Relaxed structures from a DFT study of interstitial P in ZnTe (F-43m)

They can include metastable forms and reference structures, such as a clean host or a free molecule. Learned potentials proposed many of the starting structures, and made any amorphous part.

A periodic cell (PTe27Zn27, charge +1), relaxed in r2SCAN+rVV10:
55
Lattice="9.1221 0 -9.1221 0 9.1221 -9.1221 9.1221 9.1221 0" pbc="T T T"
Te 13.702 13.635 -16.756
Te 16.693 16.7 -16.755
Te 10.643 10.657 -16.716
Zn 12.139 9.114 -15.204
Zn 9.146 12.187 -15.182
Te 13.733 16.607 -13.925
Te 10.618 7.587 -13.701
Te 13.667 10.618 -13.7
Te 7.61 10.663 -13.682
Te 16.744 13.616 -13.724
Te 10.653 13.691 -13.673
Zn 6.177 6.042 -12.196
Zn 9.118 9.119 -12.182
Zn 12.143 12.133 -12.185
Zn 3.182 9.257 -12.013
P 12.725 16.021 -11.615
Te 10.623 4.552 -10.667
Te 7.588 7.602 -10.67
Te 13.655 7.581 -10.669
Te 10.625 10.623 -10.657
Te 16.693 10.635 -10.682
Te 4.649 10.739 -10.554
Te 7.568 13.637 -10.626
Te 13.699 13.589 -10.632
Te 10.411 16.612 -10.6
Zn 9.099 6.076 -9.158
Zn 12.149 9.105 -9.155
Zn 6.153 3.011 -9.058
Zn 12.126 3.075 -9.126
Zn 6.088 9.092 -9.108
Zn 9.097 12.118 -9.129
Zn 9.026 0.114 -9.039
Zn 3.006 6.035 -9.034
Te 7.617 4.573 -7.586
Te 4.527 7.596 -7.615
Te 10.618 7.588 -7.645
Te 7.621 10.586 -7.582
Te 13.646 10.643 -7.634
Te 10.598 13.62 -7.583
Zn 6.168 0.12 -6.179
Zn 12.097 5.989 -6.21
Zn 6.044 6.078 -6.106
Zn 9.149 9.082 -6.056
Zn 6.073 12.113 -6.104
Zn 12.149 12.137 -6.054
Zn 9.109 15.2 -6.092
Te 4.537 4.554 -4.582
Te 7.56 7.588 -4.587
Te 10.691 10.563 -4.517
Zn 6.075 3.076 -3.077
Zn 8.996 5.993 -3.104
Zn 3.015 6.076 -3.065
Zn 6.048 9.1 -3.054
Zn 9.153 12.131 -3.057
Zn 6.043 6.07 -0.04

A periodic cell (PTe27Zn27, charge +1), relaxed in r2SCAN+rVV10:
55
Lattice="9.1221 0 -9.1221 0 9.1221 -9.1221 9.1221 9.1221 0" pbc="T T T"
Zn 12.174 12.17 -18.231
Te 10.671 10.583 -16.76
Te 13.715 13.671 -16.693
Te 16.766 16.748 -16.68
Zn 9.137 6.08 -15.163
Zn 15.24 12.159 -15.159
Te 10.968 13.497 -13.811
Te 10.657 7.6 -13.663
Te 7.589 10.607 -13.689
Te 13.715 10.59 -13.707
Te 16.742 13.679 -13.659
Te 13.719 16.742 -13.637
P 8.729 13.109 -12.627
Zn 9.142 3.062 -12.133
Zn 6.112 6.075 -12.139
Zn 12.171 6.094 -12.138
Zn 9.141 9.121 -12.146
Zn 15.188 9.188 -12.1
Zn 6.015 12.126 -12.115
Zn 12.314 12.052 -12.094
Te 10.535 16.631 -10.746
Te 10.663 4.567 -10.617
Te 7.617 7.603 -10.631
Te 13.676 7.627 -10.627
Te 4.524 10.585 -10.615
Te 10.632 10.662 -10.643
Te 16.739 10.662 -10.618
Te 13.714 13.677 -10.621
Te 7.507 13.543 -10.358
Zn 12.089 15.172 -9.184
Zn 6.112 3.059 -9.08
Zn 9.14 6.094 -9.119
Zn 6.073 9.087 -9.108
Zn 12.144 9.155 -9.13
Zn 15.132 6.215 -9.005
Zn 9.177 12.07 -8.974
Te 4.5 7.554 -7.662
Te 7.636 4.577 -7.578
Te 10.643 7.625 -7.603
Te 7.571 10.594 -7.569
Te 13.668 10.664 -7.606
Te 10.654 13.679 -7.558
Zn 9.157 2.995 -6.165
Zn 12.274 6.218 -6.159
Zn 6.036 6.075 -6.118
Zn 3.055 9.086 -6.085
Zn 15.157 9.13 -6.118
Zn 9.172 9.181 -6.082
Zn 3.072 3.059 -6.041
Te 7.435 7.783 -4.707
Te 4.587 4.573 -4.521
Te 10.654 10.664 -4.538
Zn 8.793 6.295 -3.21
Zn 12.112 9.098 -3.034
Zn 9.13 9.097 -0.046

A periodic cell (PTe27Zn27, atomic moments summing to 0.5 μB), relaxed in r2SCAN+rVV10:
55
Lattice="9.1221 0 -9.1221 0 9.1221 -9.1221 9.1221 9.1221 0" pbc="T T T"
Te 10.561 10.545 -16.765
Te 16.73 16.758 -16.735
Te 13.231 13.41 -16.319
Te 7.605 10.598 -13.77
Te 10.648 13.679 -13.752
Te 10.613 7.539 -13.743
Te 13.659 10.538 -13.671
Te 16.681 13.671 -13.729
Te 13.687 16.77 -13.708
Zn 9.116 9.096 -12.233
Zn 12.165 12.153 -12.221
Zn 15.181 15.211 -12.204
Te 7.866 13.575 -10.97
Te 10.631 4.553 -10.66
Te 7.576 7.608 -10.692
Te 13.59 7.697 -10.749
Te 10.652 10.6 -10.729
Te 4.53 10.657 -10.711
Te 16.715 10.661 -10.685
Te 13.659 13.681 -10.698
Te 10.64 16.749 -10.699
Zn 9.096 6.097 -9.171
Zn 15.13 6.447 -9.185
Zn 6.053 9.154 -9.181
Zn 12.143 9.185 -9.154
Zn 9.157 12.133 -9.225
Zn 15.191 12.191 -9.171
Zn 12.143 15.218 -9.182
P 5.891 13.375 -9.093
Te 4.542 7.605 -7.666
Te 10.592 7.657 -7.674
Te 7.576 10.674 -7.67
Te 10.62 13.672 -7.682
Te 7.593 4.564 -7.644
Te 13.67 10.67 -7.645
Zn 9.073 9.18 -6.154
Zn 9.115 3.035 -6.14
Zn 6.063 6.101 -6.14
Zn 3.009 9.092 -6.116
Zn 15.182 9.152 -6.144
Zn 12.144 12.201 -6.123
Zn 9.09 15.159 -6.147
Zn 12.047 6.281 -6.04
Zn 6.055 12.072 -6.03
Te 4.569 4.56 -4.602
Te 7.588 7.625 -4.638
Te 10.618 10.661 -4.621
Zn 9.212 6.183 -3.202
Zn 6.105 3.011 -3.134
Zn 3.026 6.054 -3.079
Zn 6.113 9.127 -3.067
Zn 12.143 9.165 -3.084
Zn 9.116 12.186 -3.088
Zn 9.077 9.111 -0.073
Zn 2.943 2.96 -0.031

A periodic cell (PTe27Zn27, atomic moments summing to 0.6 μB), relaxed in r2SCAN+rVV10:
55
Lattice="9.1221 0 -9.1221 0 9.1221 -9.1221 9.1221 9.1221 0" pbc="T T T"
Te 10.7 10.642 -16.79
Te 13.72 13.623 -16.728
Te 16.768 16.658 -16.748
Zn 9.186 12.128 -15.227
Zn 15.245 18.186 -15.233
Zn 15.236 12.177 -15.148
Te 7.686 10.547 -13.728
Te 13.705 10.613 -13.679
Te 10.657 13.654 -13.698
Te 13.716 16.66 -13.718
Te 10.714 7.496 -13.65
Te 16.794 13.655 -13.627
Zn 9.189 9.054 -12.162
Zn 6.156 12.091 -12.236
Zn 12.168 12.127 -12.177
Zn 9.132 15.174 -12.171
Zn 15.208 15.156 -12.165
Zn 12.172 18.188 -12.224
Te 13.717 7.548 -10.719
Te 7.542 7.623 -10.659
Te 4.65 10.528 -10.728
Te 7.607 13.628 -10.676
Te 13.673 13.648 -10.653
Te 10.653 16.693 -10.666
Te 10.659 10.595 -10.643
Te 16.785 10.652 -10.637
Te 10.902 5.521 -9.648
Zn 3.131 12.093 -9.272
Zn 15.187 12.122 -9.162
Zn 6.092 15.177 -9.151
Zn 12.162 9.037 -9.148
Zn 0.027 9.101 -9.123
Zn 6.064 9.111 -9.097
Zn 9.131 12.141 -9.137
Zn 12.155 15.178 -9.133
Zn 8.697 6.356 -8.753
Te 13.719 10.542 -7.661
Te 4.544 7.577 -7.612
Te 7.567 10.657 -7.611
Te 10.663 13.628 -7.612
Te 7.525 4.464 -7.541
Te 10.585 7.78 -7.397
Zn 12.191 12.061 -6.15
Zn 0.038 6.049 -6.071
Zn 6.089 6.09 -6.113
Zn 12.154 6.065 -6.113
Zn 3.042 9.109 -6.069
Zn 8.976 9.223 -5.966
Te 4.685 4.443 -4.715
Te 10.662 10.589 -4.602
Te 7.577 7.565 -4.541
Zn 3.174 5.854 -3.145
Zn 0.113 3.039 -2.986
Zn 6.125 9.133 -3.011
P 2.121 3.86 -2.224

A periodic cell (PTe27Zn27, atomic moments summing to 0.6 μB), relaxed in r2SCAN+rVV10:
55
Lattice="9.1221 0 -9.1221 0 9.1221 -9.1221 9.1221 9.1221 0" pbc="T T T"
Te 10.629 10.599 -16.772
Te 13.671 13.661 -16.762
Te 16.695 16.706 -16.766
Zn 11.875 8.975 -15.155
Zn 9.152 12.14 -15.241
Zn 18.148 15.147 -15.217
Te 13.578 10.54 -13.759
Te 7.559 10.667 -13.743
Te 10.664 13.648 -13.711
Te 16.633 13.597 -13.718
Te 13.67 16.716 -13.746
Te 10.405 7.546 -13.575
Zn 12.101 6.103 -12.196
Zn 9.025 9.189 -12.158
Zn 12.207 12.136 -12.204
Zn 15.157 15.184 -12.229
Zn 9.241 15.157 -12.103
Te 10.634 4.516 -10.674
Te 7.625 7.532 -10.749
Te 13.646 7.585 -10.686
Te 10.642 10.639 -10.703
Te 16.679 10.62 -10.691
Te 4.552 10.688 -10.743
Te 7.568 13.69 -10.714
Te 13.675 13.688 -10.652
Te 10.691 16.75 -10.637
Zn 6.356 9.347 -9.493
Zn 9.15 12.211 -9.263
Zn 9.137 6.076 -9.159
Zn 12.133 9.12 -9.163
Zn 15.181 12.149 -9.155
Zn 12.131 15.163 -9.149
Te 7.639 4.503 -7.66
Te 7.729 10.758 -7.671
Te 10.621 7.594 -7.632
Te 13.644 10.64 -7.645
Te 10.526 13.636 -7.647
Te 5.643 8.23 -7.307
P 3.548 7.102 -7.205
Zn 12.122 12.197 -6.156
Zn 12.145 6.069 -6.124
Zn 9.132 9.141 -6.095
Zn 15.185 9.134 -6.141
Zn 6.016 12.077 -6.134
Zn 6.312 6.007 -6.01
Te 4.522 4.629 -4.655
Te 10.656 10.661 -4.59
Te 7.752 7.58 -4.437
Zn 6.033 3.113 -3.156
Zn 6.042 9.107 -3.1
Zn 12.167 9.121 -3.098
Zn 9.091 12.152 -3.071
Zn 3.036 3.024 -0.019
Zn 6.058 6.083 -0.047
Zn 9.085 9.12 -0.046

A periodic cell (PTe27Zn27, charge +1), relaxed in HSE06:
55
Lattice="9.1221 0 -9.1221 0 9.1221 -9.1221 9.1221 9.1221 0" pbc="T T T"
Te 10.768 10.552 -16.8
Te 13.579 13.592 -16.711
Te 16.231 16.608 -16.447
Zn 9.109 6.202 -15.29
Te 10.629 7.646 -13.729
Te 7.566 10.639 -13.668
Te 13.706 10.672 -13.69
Te 10.595 13.63 -13.703
Te 16.743 13.719 -13.726
Te 13.558 16.671 -13.616
Zn 6.107 6.089 -12.184
Zn 12.132 6.114 -12.217
Zn 9.123 9.131 -12.167
Zn 15.14 9.102 -12.193
Zn 12.144 12.149 -12.18
Zn 9.18 15.275 -12.13
Te 11.036 16.721 -10.768
Te 10.636 4.585 -10.673
Te 7.613 7.595 -10.664
Te 13.62 7.609 -10.659
Te 4.696 10.709 -10.658
Te 10.62 10.655 -10.655
Te 16.592 10.749 -10.746
Te 13.739 13.618 -10.712
Te 7.638 13.793 -10.595
Zn 6.037 3.065 -9.088
Zn 3.254 5.998 -9.117
Zn 15.024 6.011 -9.136
Zn 9.124 6.096 -9.134
Zn 17.295 9.021 -9.087
Zn 6.148 9.131 -9.119
Zn 12.126 9.145 -9.123
Zn 9.14 12.198 -9.13
P 1.07 8.221 -8.506
Te 10.631 13.785 -7.669
Te 7.616 4.547 -7.622
Te 4.65 7.603 -7.6
Te 10.622 7.608 -7.609
Te 7.627 10.678 -7.611
Te 13.598 10.698 -7.6
Zn 9.049 2.983 -6.111
Zn 2.999 3.169 -6.115
Zn 6.154 6.098 -6.059
Zn 12.095 6.058 -6.101
Zn 9.126 9.15 -6.096
Zn 6.105 12.189 -6.088
Zn 3.158 9.106 -6.041
Zn 5.816 0.125 -5.905
Te 4.574 4.606 -4.578
Te 10.635 10.714 -4.613
Te 7.644 7.633 -4.531
Zn 3.167 0.255 -3.136
Zn 0.023 3.108 -3.09
Zn 6.162 3.179 -3.051
Zn 3.062 3.041 -0.138

A periodic cell (PTe27Zn27, charge -1), relaxed in HSE06:
55
Lattice="9.1221 0 -9.1221 0 9.1221 -9.1221 9.1221 9.1221 0" pbc="T T T"
Te 13.764 13.656 -16.766
Te 10.709 10.714 -16.688
Te 16.575 16.713 -16.576
Zn 9.102 12.134 -15.2
Zn 12.216 15.122 -15.221
Zn 15.091 18.215 -15.091
Te 10.699 13.542 -13.765
Te 16.775 13.656 -13.771
Te 10.656 7.555 -13.743
Te 13.741 10.544 -13.746
Te 7.595 10.598 -13.693
Te 13.654 16.647 -13.651
Zn 9.441 15.328 -12.257
Zn 9.149 9.088 -12.2
Zn 12.222 12.075 -12.221
Zn 6.118 12.153 -12.158
Zn 15.236 15.124 -12.221
P 11.466 16.303 -11.467
Te 7.689 13.651 -10.771
Te 10.675 4.571 -10.676
Te 7.612 7.555 -10.69
Te 13.737 7.554 -10.657
Te 10.679 10.583 -10.678
Te 16.68 10.714 -10.714
Te 13.777 13.541 -10.708
Te 4.596 10.656 -10.637
Te 9.672 16.418 -9.664
Zn 12.279 15.329 -9.458
Zn 9.177 12.192 -9.174
Zn 6.208 15.15 -9.188
Zn 9.145 6.086 -9.141
Zn 6.119 9.104 -9.147
Zn 12.201 9.086 -9.145
Zn 15.203 12.134 -9.1
Zn 8.862 0.387 -8.871
Te 4.58 7.55 -7.683
Te 7.667 10.616 -7.663
Te 10.779 13.657 -7.701
Te 7.626 4.535 -7.626
Te 10.69 7.554 -7.607
Te 13.692 10.598 -7.595
Zn 9.197 15.152 -6.216
Zn 6.108 6.066 -6.105
Zn 3.062 9.058 -6.147
Zn 9.156 9.105 -6.11
Zn 6.128 12.103 -6.125
Zn 12.156 12.151 -6.122
Te 4.593 4.52 -4.597
Te 7.682 7.552 -4.579
Te 10.645 10.654 -4.589
Zn 0.026 3.08 -3.081
Zn 3.093 6.081 -3.094
Zn 6.142 9.056 -3.064
Zn 2.981 0.126 -2.966
Zn 3.081 3.082 -0.023

A periodic cell (PTe27Zn27, net moment 1 μB), relaxed in HSE06:
55
Lattice="9.1221 0 -9.1221 0 9.1221 -9.1221 9.1221 9.1221 0" pbc="T T T"
Te 13.755 13.634 -16.777
Te 10.703 10.699 -16.68
Te 16.575 16.729 -16.567
Zn 12.241 15.161 -15.261
Te 13.746 10.538 -13.76
Te 10.744 13.568 -13.777
Te 16.781 13.637 -13.77
Te 10.662 7.564 -13.727
Te 7.616 10.63 -13.675
Te 13.699 16.661 -13.683
Zn 9.361 15.188 -12.266
Zn 9.154 9.096 -12.194
Zn 12.238 12.063 -12.225
Zn 6.106 12.173 -12.166
Zn 15.279 15.149 -12.232
P 11.409 16.275 -11.381
Te 10.675 4.561 -10.672
Te 7.628 7.566 -10.687
Te 13.729 7.566 -10.659
Te 4.587 10.632 -10.662
Te 10.687 10.597 -10.682
Te 16.662 10.721 -10.728
Te 13.805 13.551 -10.742
Te 7.681 13.674 -10.724
Te 9.665 16.435 -9.687
Zn 12.292 15.165 -9.372
Zn 6.116 9.101 -9.163
Zn 9.179 12.166 -9.171
Zn 6.16 15.176 -9.162
Zn 6.09 3.034 -9.093
Zn 9.155 6.087 -9.147
Zn 12.202 9.098 -9.145
Zn 8.791 0.427 -8.835
Te 4.576 7.544 -7.698
Te 7.662 10.604 -7.667
Te 10.739 13.675 -7.69
Te 7.634 4.553 -7.625
Te 10.692 7.567 -7.621
Te 13.688 10.623 -7.606
Zn 9.181 15.173 -6.166
Zn 9.106 3.039 -6.078
Zn 6.114 6.085 -6.108
Zn 3.069 9.043 -6.141
Zn 9.163 9.105 -6.117
Zn 6.133 12.098 -6.135
Zn 12.171 12.171 -6.11
Zn 5.989 0.041 -5.974
Te 4.594 4.547 -4.595
Te 7.696 7.552 -4.573
Te 10.658 10.638 -4.593
Zn 0.047 3.067 -3.077
Zn 3.083 6.079 -3.078
Zn 6.131 9.05 -3.074
Zn 3.031 0.056 -3.046
Zn 3.072 3.054 -0.042

A periodic cell (PTe27Zn27, charge -3), relaxed in HSE06:
55
Lattice="9.1221 0 -9.1221 0 9.1221 -9.1221 9.1221 9.1221 0" pbc="T T T"
Te 13.753 13.712 -17.01
Te 10.667 10.671 -16.699
Te 16.742 16.747 -16.735
Zn 15.035 12.301 -15.039
Zn 12.376 14.988 -14.992
Te 10.62 7.618 -13.665
Te 13.698 10.301 -13.665
Te 7.618 10.633 -13.668
P 13.655 13.56 -13.699
Te 16.994 13.695 -13.741
Te 13.679 16.986 -13.69
Te 10.354 13.715 -13.614
Zn 14.959 14.965 -12.395
Zn 12.318 12.303 -12.316
Zn 6.087 12.166 -12.157
Zn 12.152 6.103 -12.15
Zn 9.089 9.101 -12.074
Te 7.496 7.482 -10.752
Te 10.679 10.662 -10.69
Te 16.717 10.661 -10.655
Te 10.629 4.576 -10.626
Te 13.662 7.618 -10.616
Te 4.58 10.631 -10.626
Te 7.622 13.65 -10.62
Te 10.63 16.747 -10.63
Te 13.624 13.694 -10.358
Zn 6.18 9.104 -9.157
Zn 9.135 0.057 -9.113
Zn 6.081 3.05 -9.07
Zn 9.117 6.195 -9.132
Zn 12.073 9.111 -9.096
Zn 9.123 12.072 -9.119
Zn 3.001 6.118 -9.032
Te 7.62 4.577 -7.62
Te 4.583 7.622 -7.628
Te 13.666 10.632 -7.619
Te 7.556 10.662 -7.56
Te 10.622 13.653 -7.622
Te 10.729 7.496 -7.517
Zn 9.153 9.112 -6.173
Zn 6.099 0.079 -6.097
Zn 3.041 3.048 -6.086
Zn 9.078 3.062 -6.068
Zn 0.088 6.112 -6.117
Zn 6.097 6.104 -6.098
Zn 3.028 9.052 -6.097
Te 4.565 4.571 -4.563
Te 7.627 7.622 -4.588
Te 10.629 10.635 -4.581
Zn 3.027 0.079 -3.027
Zn 0.053 3.055 -3.049
Zn 9.021 6.125 -2.994
Zn 6.118 9.034 -3.007
Zn 6.132 6.123 -0.094
Zn 3.055 3.059 -0.045

A periodic cell (PTe27Zn27, charge -2, net moment 1 μB), relaxed in HSE06:
55
Lattice="9.1221 0 -9.1221 0 9.1221 -9.1221 9.1221 9.1221 0" pbc="T T T"
Te 13.756 13.694 -16.928
Te 10.668 10.659 -16.698
Te 16.739 16.748 -16.729
Zn 15.039 12.227 -15.052
Zn 12.36 15.13 -15.013
Te 10.616 7.585 -13.668
Te 13.692 10.337 -13.673
Te 7.638 10.65 -13.663
P 13.649 13.697 -13.714
Te 16.903 13.674 -13.741
Te 13.678 17.083 -13.69
Te 10.445 13.694 -13.61
Zn 14.968 15.097 -12.389
Zn 12.318 12.227 -12.319
Zn 12.157 6.082 -12.152
Zn 6.086 12.161 -12.158
Zn 9.096 9.096 -12.09
Te 7.51 7.496 -10.736
Te 10.676 10.643 -10.682
Te 16.714 10.647 -10.655
Te 10.63 4.559 -10.628
Te 13.67 7.587 -10.616
Te 4.582 10.648 -10.607
Te 7.619 13.65 -10.626
Te 10.637 16.749 -10.63
Te 13.626 13.673 -10.452
Zn 9.135 0.049 -9.111
Zn 6.082 3.047 -9.097
Zn 2.996 6.092 -9.069
Zn 9.113 6.162 -9.132
Zn 6.157 9.097 -9.148
Zn 12.097 9.103 -9.101
Zn 9.125 12.08 -9.12
Te 7.619 4.559 -7.614
Te 4.577 7.587 -7.63
Te 7.564 10.644 -7.567
Te 13.664 10.648 -7.635
Te 10.627 13.652 -7.616
Te 10.71 7.512 -7.534
Zn 6.124 0.126 -6.118
Zn 3.043 3.043 -6.083
Zn 9.107 3.057 -6.066
Zn 0.051 6.088 -6.123
Zn 6.093 6.082 -6.09
Zn 3.016 9.027 -6.105
Zn 9.143 9.104 -6.147
Te 4.565 4.557 -4.56
Te 7.629 7.585 -4.575
Te 10.612 10.65 -4.583
Zn 3.004 0.126 -3.002
Zn 0.025 3.051 -3.046
Zn 9.063 6.102 -2.98
Zn 6.119 9.022 -3.005
Zn 6.144 6.104 -0.06
Zn 3.054 3.056 -0.018

A periodic cell (PTe27Zn27, charge +1), relaxed in DD-RSH-CAM:
55
Lattice="9.1221 0 -9.1221 0 9.1221 -9.1221 9.1221 9.1221 0" pbc="T T T"
Te 10.739 10.541 -16.828
Te 13.561 13.578 -16.707
Te 16.198 16.598 -16.415
Zn 9.108 6.203 -15.294
Te 10.63 7.652 -13.732
Te 7.566 10.635 -13.668
Te 13.702 10.675 -13.696
Te 10.581 13.627 -13.709
Te 16.754 13.725 -13.73
Te 13.533 16.664 -13.6
Zn 6.106 6.089 -12.19
Zn 12.135 6.118 -12.218
Zn 9.121 9.13 -12.165
Zn 15.144 9.108 -12.193
Zn 12.138 12.153 -12.186
Zn 9.194 15.284 -12.122
Te 11.05 16.74 -10.765
Te 10.638 4.59 -10.674
Te 7.609 7.593 -10.665
Te 13.626 7.615 -10.655
Te 4.724 10.724 -10.665
Te 10.621 10.656 -10.656
Te 16.618 10.745 -10.747
Te 13.742 13.614 -10.717
Te 7.646 13.81 -10.586
Zn 6.046 3.058 -9.091
Zn 3.264 6 -9.117
Zn 15.011 6.002 -9.126
Zn 9.124 6.097 -9.134
Zn 17.271 9.003 -9.071
Zn 6.151 9.13 -9.12
Zn 12.125 9.144 -9.124
Zn 9.136 12.194 -9.133
P 1.074 8.198 -8.495
Te 10.63 13.786 -7.677
Te 7.621 4.544 -7.626
Te 4.669 7.598 -7.593
Te 10.622 7.609 -7.608
Te 7.627 10.68 -7.608
Te 13.599 10.699 -7.605
Zn 9.051 2.965 -6.123
Zn 3 3.171 -6.12
Zn 12.088 6.053 -6.1
Zn 3.153 9.11 -6.056
Zn 9.124 9.147 -6.096
Zn 6.106 12.193 -6.088
Zn 6.169 6.089 -6.05
Zn 5.79 0.131 -5.882
Te 4.573 4.604 -4.577
Te 10.632 10.72 -4.621
Te 7.649 7.638 -4.523
Zn 3.175 0.285 -3.138
Zn 0.027 3.108 -3.09
Zn 6.184 3.195 -3.056
Zn 3.058 3.029 -0.152

A periodic cell (PTe27Zn27, charge -1), relaxed in DD-RSH-CAM:
55
Lattice="9.1221 0 -9.1221 0 9.1221 -9.1221 9.1221 9.1221 0" pbc="T T T"
Te 13.776 13.668 -16.768
Te 10.724 10.717 -16.69
Te 16.567 16.719 -16.569
Zn 9.097 12.128 -15.207
Zn 12.216 15.121 -15.217
Zn 15.077 18.218 -15.077
Te 10.696 13.536 -13.767
Te 16.778 13.668 -13.784
Te 10.651 7.553 -13.744
Te 13.741 10.539 -13.747
Te 7.596 10.595 -13.694
Te 13.635 16.652 -13.632
Zn 9.429 15.311 -12.25
Zn 9.148 9.084 -12.199
Zn 6.115 12.147 -12.165
Zn 12.222 12.072 -12.22
Zn 15.232 15.123 -12.222
P 11.463 16.294 -11.464
Te 7.696 13.651 -10.79
Te 10.676 4.576 -10.677
Te 7.608 7.555 -10.691
Te 13.738 7.551 -10.652
Te 10.678 10.581 -10.676
Te 16.681 10.717 -10.729
Te 13.781 13.535 -10.706
Te 4.602 10.661 -10.627
Te 9.673 16.432 -9.666
Zn 12.272 15.312 -9.445
Zn 9.181 12.199 -9.179
Zn 6.228 15.151 -9.196
Zn 6.087 3.006 -9.094
Zn 9.146 6.089 -9.142
Zn 6.121 9.1 -9.143
Zn 12.199 9.083 -9.144
Zn 8.843 0.403 -8.851
Te 4.581 7.545 -7.682
Te 7.672 10.623 -7.667
Te 10.799 13.657 -7.71
Te 7.628 4.539 -7.627
Te 10.692 7.554 -7.603
Te 13.693 10.595 -7.596
Zn 9.206 15.153 -6.237
Zn 6.106 6.067 -6.103
Zn 3.061 9.05 -6.148
Zn 9.152 9.102 -6.111
Zn 6.127 12.102 -6.124
Zn 12.161 12.146 -6.12
Te 4.592 4.52 -4.597
Te 7.681 7.546 -4.579
Te 10.636 10.658 -4.593
Zn 0.025 3.09 -3.086
Zn 3.093 6.083 -3.095
Zn 6.141 9.048 -3.064
Zn 2.972 0.138 -2.957
Zn 3.087 3.092 -0.022

A periodic cell (PTe27Zn27, net moment 1 μB), relaxed in DD-RSH-CAM:
55
Lattice="9.1221 0 -9.1221 0 9.1221 -9.1221 9.1221 9.1221 0" pbc="T T T"
Te 13.76 13.637 -16.778
Te 10.714 10.696 -16.679
Te 16.571 16.729 -16.56
Zn 12.242 15.161 -15.262
Te 13.747 10.536 -13.762
Te 10.747 13.565 -13.78
Te 16.784 13.64 -13.777
Te 10.658 7.562 -13.727
Te 7.619 10.632 -13.672
Te 13.69 16.662 -13.672
Zn 9.357 15.183 -12.266
Zn 9.155 9.095 -12.192
Zn 12.238 12.059 -12.225
Zn 6.102 12.172 -12.167
Zn 15.28 15.148 -12.233
P 11.411 16.271 -11.382
Te 10.676 4.566 -10.671
Te 7.626 7.567 -10.687
Te 13.729 7.564 -10.655
Te 4.589 10.633 -10.656
Te 10.684 10.599 -10.68
Te 16.659 10.722 -10.742
Te 13.81 13.545 -10.744
Te 7.684 13.676 -10.731
Te 9.671 16.44 -9.689
Zn 12.291 15.157 -9.37
Zn 6.116 9.099 -9.159
Zn 9.179 12.171 -9.171
Zn 6.168 15.174 -9.165
Zn 6.095 3.03 -9.09
Zn 9.154 6.09 -9.147
Zn 12.201 9.096 -9.146
Zn 8.776 0.439 -8.824
Te 4.572 7.539 -7.701
Te 7.665 10.607 -7.669
Te 10.748 13.674 -7.691
Te 7.634 4.559 -7.625
Te 10.692 7.568 -7.619
Te 13.685 10.624 -7.607
Zn 9.185 15.171 -6.175
Zn 9.104 3.036 -6.082
Zn 6.113 6.09 -6.108
Zn 3.071 9.036 -6.14
Zn 9.159 9.103 -6.118
Zn 6.134 12.097 -6.135
Zn 12.172 12.169 -6.107
Zn 5.981 0.047 -5.966
Te 4.596 4.551 -4.596
Te 7.697 7.549 -4.571
Te 10.65 10.641 -4.598
Zn 0.048 3.071 -3.078
Zn 3.083 6.08 -3.078
Zn 6.129 9.043 -3.076
Zn 3.025 0.067 -3.044
Zn 3.073 3.057 -0.043

A periodic cell (PTe27Zn27, charge -3), relaxed in DD-RSH-CAM:
55
Lattice="9.1221 0 -9.1221 0 9.1221 -9.1221 9.1221 9.1221 0" pbc="T T T"
Te 13.757 13.713 -17.011
Te 10.668 10.674 -16.699
Te 16.744 16.751 -16.736
Zn 15.04 12.291 -15.046
Zn 12.372 14.989 -14.996
Te 10.616 7.624 -13.658
Te 13.698 10.299 -13.664
Te 7.624 10.631 -13.663
P 13.655 13.554 -13.7
Te 16.995 13.695 -13.745
Te 13.679 16.99 -13.691
Te 10.354 13.716 -13.61
Zn 14.962 14.966 -12.392
Zn 12.312 12.293 -12.31
Zn 6.087 12.164 -12.157
Zn 12.15 6.102 -12.148
Zn 9.085 9.099 -12.065
Te 7.485 7.469 -10.763
Te 10.686 10.666 -10.698
Te 16.718 10.663 -10.654
Te 10.622 4.581 -10.619
Te 13.653 7.624 -10.612
Te 4.585 10.628 -10.62
Te 7.626 13.642 -10.617
Te 10.629 16.751 -10.629
Te 13.621 13.693 -10.356
Zn 6.19 9.102 -9.16
Zn 9.135 0.06 -9.112
Zn 6.084 3.048 -9.071
Zn 9.116 6.206 -9.133
Zn 12.063 9.11 -9.094
Zn 9.123 12.062 -9.119
Zn 2.995 6.124 -9.03
Te 7.627 4.582 -7.627
Te 4.59 7.629 -7.633
Te 13.661 10.629 -7.624
Te 7.547 10.668 -7.551
Te 10.619 13.647 -7.625
Te 10.739 7.485 -7.508
Zn 9.156 9.112 -6.183
Zn 6.103 0.079 -6.101
Zn 3.041 3.047 -6.086
Zn 9.079 3.06 -6.07
Zn 0.09 6.117 -6.122
Zn 6.099 6.104 -6.101
Zn 3.024 9.051 -6.101
Te 4.565 4.574 -4.563
Te 7.631 7.628 -4.597
Te 10.624 10.632 -4.586
Zn 3.024 0.079 -3.023
Zn 0.052 3.053 -3.046
Zn 9.018 6.131 -2.988
Zn 6.123 9.032 -3.002
Zn 6.137 6.129 -0.097
Zn 3.053 3.058 -0.044
